Relaxed structures: W2Se3Te

In W2Se3Te, every W atom was replaced by Mo or Re. Each began in the structure of W2Se3Te, and the atoms and the lattice relaxed within its symmetry.

Re2Se3Te (P3m1), spin-polarized, unstable to distortion according to a learned potential, relaxed in PBE+D3(BJ) (VASP):
{"group": "P3m1", "cell": {"a": 3.325, "c": 12.841}, "sites": [["Re", "1b", "1/3", "2/3", 0.2541], ["Re", "1c", "2/3", "1/3", 0.7364], ["Se", "1b", "1/3", "2/3", 0.6124], ["Se", "1c", "2/3", "1/3", 0.1261], ["Se", "1c", "2/3", "1/3", 0.3804], ["Te", "1b", "1/3", "2/3", 0.8906]]}

Re2Se3Te (P3m1), held on the lattice of W2Se3Te, spin-polarized, relaxed in PBE+D3(BJ) (VASP):
{"group": "P3m1", "cell": {"a": 3.333, "c": 13.028}, "sites": [["Re", "1b", "1/3", "2/3", 0.2539], ["Re", "1c", "2/3", "1/3", 0.7367], ["Se", "1b", "1/3", "2/3", 0.6147], ["Se", "1c", "2/3", "1/3", 0.1278], ["Se", "1c", "2/3", "1/3", 0.378], ["Te", "1b", "1/3", "2/3", 0.889]]}
